Monoclinic SrCo2NiF8 from first principles

The starting structure is a calculated one from the Alexandria database (agm004910522).

Method
The geometry is from PBEsol (our DFT code, 420 eV cutoff) under symmetry constraints. Single-point runs followed with the hybrid HSE06 (our DFT code), r2SCAN (VASP) and the hybrid HISS (our DFT code).

Computing times, on virtual CPUs of a shared AMD EPYC server
Method | k-points | One run
PBEsol (our DFT code) | 7×5×7 | 2.5 min on 1 CPU
r2SCAN (VASP) | 7×5×7 | not given
HISS (our DFT code) | 7×5×7 | 2.4 min on 12 CPUs
HSE06 (our DFT code) | 7×5×7 | 2.2 min on 12 CPUs
PBEsol+DMFT (w2dynamics) | 8×8×6 | not given
One run is the wall time to compute the 12-atom cell from scratch, at fixed geometry with those k-points, plus any analysis of its bands, orbitals and charges, which differs between methods. DMFT's k-points and times are for primitive cells, which can have fewer atoms, and one run covers its bands and all the iterations of its loop.

HISS is a doubly range-separated hybrid on PBE, with exact exchange only at middle range. Bulk SrCo2NiF8 was computed with parallel spins. At its relaxed geometry under PBEsol, the lower of two antiparallel starts ends about 55 meV per magnetic atom lower, so the moment, gap and stability given are not the ground state's.

Structure
The crystal is monoclinic (P2/m). Its primitive cell in fractional coordinates:
a, b, c = 4.829, 6.574, 4.877 Å; α, β, γ = 90°, 91.81°, 90°
F 0.3601 0 0.6945
F 0.6399 0 0.3055
F 0.3077 0.5 0.7073
F 0.6923 0.5 0.2927
F 0.1943 0.2842 0.2241
F 0.8057 0.7158 0.7759
F 0.8057 0.2842 0.7759
F 0.1943 0.7158 0.2241
Co 0.5 0.2667 0.5
Co 0.5 0.7333 0.5
Ni 0 0.5 0
Sr 0 0 0

Sr has 6 F at 2.33 to 2.35 Å; Co has 6 F at 1.97 to 2.11 Å; Ni has 6 F at 2.01 to 2.09 Å.

Stability
At 0 K, PBEsol finds no imaginary vibration at the zone centre. The machine-learned potential MACE-MPA-0 relaxes the crystal into a higher symmetry, or very nearly so.

Properties
Property | Method and value
Band gap (eV) | PBEsol gives 0.21, HSE06 gives 4.64, r2SCAN gives 1.62, HISS gives 6.25
Formation energy (eV/atom) | PBEsol gives −2.130
Spin moment per atom (μB) | PBEsol gives 0.67, HSE06 gives 0.67, r2SCAN gives 0.67, HISS gives 0.67
Volume per atom (Å³) | PBEsol gives 12.90
Bulk modulus (GPa) | PBEsol gives 67
Shear modulus (GPa) | PBEsol gives 27
Debye temperature from elasticity (K) | PBEsol gives 350

The PBEsol gap is so narrow that the bands may be crossed or inverted. Dynamical mean-field theory (PBEsol+DMFT in w2dynamics; U = 8.1 eV and J = 0.88 eV on Co d; U = 8.9 eV and J = 0.93 eV on Ni d; a static U of 12 eV on F p) describes the paramagnet at 600 K. Such results depend on U and J, and a gap is typically 0.6 eV off. The paramagnet is an insulator, whose states are 92% Co and Ni d just below the gap and 96% just above. It has a gap of about 6.5 eV and unscreened d moments of up to 2.9 μB.